Tetragonal KIn2ClBr2 from first principles

The starting structure is a calculated one from the Alexandria database (agm004746521).

How was it computed?
The geometry is from PBEsol (GPAW, 550 eV cutoff) under symmetry constraints. Single-point runs followed with the hybrid HSE06 (VASP). Values from the machine-learned potential PET-MAD-S 1.6 follow a separate relaxation.

Computing times, on virtual CPUs of a shared Intel Xeon server
Method | k-points | One run
PBEsol (GPAW) | 6×6×6 | 4.7 min on 2 CPUs
r2SCAN (VASP) | 6×6×6 | not given
HSE06 (VASP) | 3×3×3 | not given
PET-MAD-S 1.6 | n/a | under 1 s on 1 CPU
One run is the wall time to compute the 6-atom cell from scratch, at fixed geometry with those k-points, plus any analysis of its bands, orbitals and charges, which differs between methods.

The formation energy's elemental references include the Br2 molecule.

Where are the atoms?
data_KIn2ClBr2
_symmetry_space_group_name_H-M 'I4/mmm'
_symmetry_Int_Tables_number 139
_cell_length_a 4.533
_cell_length_b 4.533
_cell_length_c 19.303
_cell_angle_alpha 90
_cell_angle_beta 90
_cell_angle_gamma 90
loop_
_atom_site_label
_atom_site_fract_x
_atom_site_fract_y
_atom_site_fract_z
Cl1 0 0 0.5
K1 0 0 0
Br1 0 0 0.1671
In1 0 0 0.3378

K has 2 Br at 3.23 and 4 Cl at 3.21 Å; In has 5 Br at 3.21 to 3.29 and 1 Cl at 3.13 Å.

What does the calculation predict?
Property | Method and value
Band gap (eV) | PBEsol gives 1.30, HSE06 gives 1.94
Formation energy (eV/atom) | PBEsol gives −1.109, PET-MAD-S 1.6 gives −1.270
Volume per atom (Å³) | PBEsol gives 33.06, PET-MAD-S 1.6 gives 34.83
Bulk modulus (GPa) | PBEsol gives 21
Harmonic-mean electron mass (m_e) | PBEsol gives 0.295
Harmonic-mean hole mass (m_e) | PBEsol gives 0.31

In PBEsol the gap is nearly direct; the valence edge is mainly Br p and In s; the conduction edge is mainly In p. HLE16 in the program VASP disagrees on the band gap, giving 2.93 eV.

What is known of its stability?
At 0 K, PBEsol finds no imaginary vibration at the zone centre, though PBEsol in the program VASP finds a vibration that is very soft or unstable.